Relaxed structures: EuZn3

Films of EuZn3 with (110) faces were cut to different thicknesses. Each has the bulk's composition, and bare surfaces. The in-plane lattice was held at the bulk's, and all atoms relaxed.

The (110) surface of EuZn3 (Fm-3m), 4.7 Å film, spin-polarized, relaxed in PBEsol (VASP):
8
Lattice="6.6239 0 0 0 4.6838 0 0 0 15.3419" pbc="T T F"
Eu 3.312 2.342 5.921
Zn 1.273 0 6.649
Zn 5.351 0 6.649
Zn 0 2.342 7.121
Zn 3.312 0 8.221
Zn 2.039 2.342 8.692
Zn 4.585 2.342 8.692
Eu 0 0 9.421

The (110) surface of EuZn3 (Fm-3m), 7.0 Å film, spin-polarized, relaxed in PBEsol (VASP):
12
Lattice="6.6239 0 0 0 4.6838 0 0 0 17.6837" pbc="T T F"
Eu 3.312 2.342 6.194
Zn 1.327 0 6.285
Zn 5.297 0 6.285
Zn 0 2.342 6.843
Eu 0 0 8.842
Zn 3.312 0 8.842
Zn 1.917 2.342 8.842
Zn 4.707 2.342 8.842
Zn 0 2.342 10.841
Zn 1.327 0 11.398
Zn 5.297 0 11.398
Eu 3.312 2.342 11.49
